Relaxed structures: NbSiAs

Biaxial strain was applied to NbSiAs in the (001) plane. Positive strain is tensile. The atoms and the rest of the lattice relaxed, so that the only stress is the imposed one.

NbSiAs (P4/nmm), -2% biaxial strain in the (001) plane, relaxed in PBEsol (our DFT code):
{"group": "P4/nmm", "origin": 2, "cell": {"a": 3.405, "c": 7.962}, "sites": [["As", "2c", 0.25, 0.25, 0.3902], ["Nb", "2c", 0.25, 0.25, 0.7465], ["Si", "2a", 0.25, 0.75, 0]]}

NbSiAs (P4/nmm), -2% biaxial strain in the (001) plane, relaxed in PBE (GPAW):
{"group": "P4/nmm", "origin": 2, "cell": {"a": 3.44, "c": 8.043}, "sites": [["As", "2c", 0.25, 0.25, 0.3895], ["Nb", "2c", 0.25, 0.25, 0.7471], ["Si", "2a", 0.25, 0.75, 0]]}

NbSiAs (P4/nmm), -2% biaxial strain in the (001) plane, relaxed in r2SCAN (our DFT code):
{"group": "P4/nmm", "origin": 2, "cell": {"a": 3.432, "c": 8.008}, "sites": [["As", "2c", 0.25, 0.25, 0.3882], ["Nb", "2c", 0.25, 0.25, 0.7469], ["Si", "2a", 0.25, 0.75, 0]]}

NbSiAs (P4/nmm), -1% biaxial strain in the (001) plane, relaxed in PBEsol (our DFT code):
{"group": "P4/nmm", "origin": 2, "cell": {"a": 3.44, "c": 7.919}, "sites": [["As", "2c", 0.25, 0.25, 0.3891], ["Nb", "2c", 0.25, 0.25, 0.746], ["Si", "2a", 0.25, 0.75, 0]]}

NbSiAs (P4/nmm), -1% biaxial strain in the (001) plane, relaxed in PBE (GPAW):
{"group": "P4/nmm", "origin": 2, "cell": {"a": 3.475, "c": 7.998}, "sites": [["As", "2c", 0.25, 0.25, 0.3886], ["Nb", "2c", 0.25, 0.25, 0.7466], ["Si", "2a", 0.25, 0.75, 0]]}

NbSiAs (P4/nmm), -1% biaxial strain in the (001) plane, relaxed in r2SCAN (our DFT code):
{"group": "P4/nmm", "origin": 2, "cell": {"a": 3.467, "c": 7.966}, "sites": [["As", "2c", 0.25, 0.25, 0.3871], ["Nb", "2c", 0.25, 0.25, 0.7465], ["Si", "2a", 0.25, 0.75, 0]]}

NbSiAs (P4/nmm), +1% biaxial strain in the (001) plane, relaxed in PBEsol (our DFT code):
{"group": "P4/nmm", "origin": 2, "cell": {"a": 3.509, "c": 7.837}, "sites": [["As", "2c", 0.25, 0.25, 0.387], ["Nb", "2c", 0.25, 0.25, 0.7451], ["Si", "2a", 0.25, 0.75, 0]]}

NbSiAs (P4/nmm), +1% biaxial strain in the (001) plane, relaxed in PBE (GPAW):
{"group": "P4/nmm", "origin": 2, "cell": {"a": 3.545, "c": 7.913}, "sites": [["As", "2c", 0.25, 0.25, 0.387], ["Nb", "2c", 0.25, 0.25, 0.7457], ["Si", "2a", 0.25, 0.75, 0]]}

NbSiAs (P4/nmm), +1% biaxial strain in the (001) plane, relaxed in r2SCAN (our DFT code):
{"group": "P4/nmm", "origin": 2, "cell": {"a": 3.538, "c": 7.883}, "sites": [["As", "2c", 0.25, 0.25, 0.3851], ["Nb", "2c", 0.25, 0.25, 0.7455], ["Si", "2a", 0.25, 0.75, 0]]}

NbSiAs (P4/nmm), +2% biaxial strain in the (001) plane, relaxed in PBEsol (our DFT code):
{"group": "P4/nmm", "origin": 2, "cell": {"a": 3.544, "c": 7.795}, "sites": [["As", "2c", 0.25, 0.25, 0.3861], ["Nb", "2c", 0.25, 0.25, 0.7447], ["Si", "2a", 0.25, 0.75, 0]]}

NbSiAs (P4/nmm), +2% biaxial strain in the (001) plane, relaxed in PBE (GPAW):
{"group": "P4/nmm", "origin": 2, "cell": {"a": 3.581, "c": 7.873}, "sites": [["As", "2c", 0.25, 0.25, 0.3861], ["Nb", "2c", 0.25, 0.25, 0.7452], ["Si", "2a", 0.25, 0.75, 0]]}

NbSiAs (P4/nmm), +2% biaxial strain in the (001) plane, relaxed in r2SCAN (our DFT code):
{"group": "P4/nmm", "origin": 2, "cell": {"a": 3.573, "c": 7.844}, "sites": [["As", "2c", 0.25, 0.25, 0.3843], ["Nb", "2c", 0.25, 0.25, 0.745], ["Si", "2a", 0.25, 0.75, 0]]}

NbSiAs (P4/nmm), +2% biaxial strain in the (001) plane, other dimensions held, relaxed in PBEsol (our DFT code):
{"group": "P4/nmm", "origin": 2, "cell": {"a": 3.544, "c": 7.878}, "sites": [["As", "2c", 0.25, 0.25, 0.3861], ["Nb", "2c", 0.25, 0.25, 0.7453], ["Si", "2a", 0.25, 0.75, 0]]}

NbSiAs (P4/nmm), +2% biaxial strain in the (001) plane, other dimensions held, relaxed in PBE (GPAW):
{"group": "P4/nmm", "origin": 2, "cell": {"a": 3.581, "c": 7.955}, "sites": [["As", "2c", 0.25, 0.25, 0.3861], ["Nb", "2c", 0.25, 0.25, 0.746], ["Si", "2a", 0.25, 0.75, 0]]}

NbSiAs (P4/nmm), +2% biaxial strain in the (001) plane, other dimensions held, relaxed in r2SCAN (our DFT code):
{"group": "P4/nmm", "origin": 2, "cell": {"a": 3.573, "c": 7.925}, "sites": [["As", "2c", 0.25, 0.25, 0.3841], ["Nb", "2c", 0.25, 0.25, 0.7458], ["Si", "2a", 0.25, 0.75, 0]]}
